Relaxed structures: GeSi2N4

One point defect at a time was put into GeSi2N4: N vacancy (site 2 of 4); Ge vacancy; Li interstitial. The perfect cell has 28 atoms. Its lattice was held, and the atoms relaxed.

A neutral N vacancy (site 2 of 4) in GeSi2N4 (Cc), 28-atom cell, spin-polarized, relaxed in PBEsol (Quantum ESPRESSO):
27
Lattice="-6.5395 0 0.0058 -0.0041 -4.6677 4.6599 -0.0041 4.6677 4.6599" pbc="T T T"
Ge -4.919 -1.713 1.725
N -4.757 0.103 2.116
N -1.936 -0.301 2.242
N -0.156 1.982 2.351
N -3.126 2.324 2.635
N -6.399 -2.3 2.675
Si -3.285 0.613 2.919
Si -0.93 -1.121 3.416
Si -4.116 3.475 3.499
Ge -3.291 -2.93 4.084
Ge -6.484 1.384 4.149
N -1.799 -2.004 4.629
N -5.097 2.623 4.61
N -0.204 -4.368 4.663
N -3.41 0.282 4.658
N -4.788 -2.232 4.988
N -1.426 2.318 4.955
Si -1.619 4.039 5.199
Si -4.844 -0.49 5.325
Si -5.757 -3.457 5.824
Si -2.425 1.196 5.802
Ge -1.606 -1.737 6.446
N -1.355 0.091 6.654
N -3.445 2.014 6.944
N -5.106 -0.247 7.042
Si -6.532 0.631 7.612
N -3.064 -0.087 9.015

A neutral Ge vacancy in GeSi2N4 (Cc), 28-atom cell, spin-polarized, relaxed in PBEsol (Quantum ESPRESSO):
27
Lattice="-6.5395 0 0.0058 -0.0041 -4.6677 4.6599 -0.0041 4.6677 4.6599" pbc="T T T"
Si -5.715 1.18 1.189
N -4.718 0.054 2.108
N -1.817 -0.207 2.326
N -0.09 2.089 2.305
N -6.448 -2.349 2.599
N -3.076 2.318 2.681
Si -3.275 0.599 2.956
Si -0.82 -1.125 3.487
Si -4.086 3.487 3.507
Ge -3.273 -2.937 4.067
N -6.357 -0.134 4.449
N -1.832 -1.984 4.597
N -5.054 2.573 4.579
N -0.156 -4.424 4.672
N -3.504 0.295 4.678
N -4.703 -2.328 5.025
N -1.569 2.388 4.955
Si -4.94 -0.594 5.265
Si -1.628 4.064 5.254
Si -2.453 1.198 5.788
Ge -4.947 2.916 6.343
Ge -1.583 -1.742 6.412
N -1.412 0.084 6.68
N -3.498 1.97 6.949
N -5.13 -0.305 7.012
Si -0.008 0.589 7.588
N -3.031 -0.057 9.011

A neutral Li interstitial in GeSi2N4 (Cc), 28-atom cell, relaxed in PBEsol (Quantum ESPRESSO):
29
Lattice="-6.5395 0 0.0058 -0.0041 -4.6677 4.6599 -0.0041 4.6677 4.6599" pbc="T T T"
Ge -4.956 -1.696 1.715
N -4.735 0.105 2.093
N -0.216 2.068 2.22
N -1.873 -0.293 2.32
N -6.415 -2.335 2.646
N -3.147 2.314 2.626
Si -3.312 0.593 2.962
Si -0.855 -1.186 3.488
Ge -3.317 -2.962 4.032
Ge -6.541 1.667 4.01
N -6.376 -0.118 4.419
N -1.833 -2.03 4.64
N -5.104 2.61 4.591
N -0.253 -4.435 4.718
N -3.508 0.247 4.688
N -1.509 2.243 4.897
N -4.776 -2.312 4.958
Si -1.697 3.878 5.227
Si -4.945 -0.604 5.293
Si -5.699 -3.483 5.811
Li -1.48 -3.48 5.813
Si -2.526 1.183 5.801
Ge -1.706 -1.5 6.458
N -1.465 0.228 6.795
N -3.47 2.075 6.91
N -5.148 -0.257 7.024
Si -6.545 0.634 7.655
Si -4.139 -1.186 8.138
N -3.099 -0.127 9.075
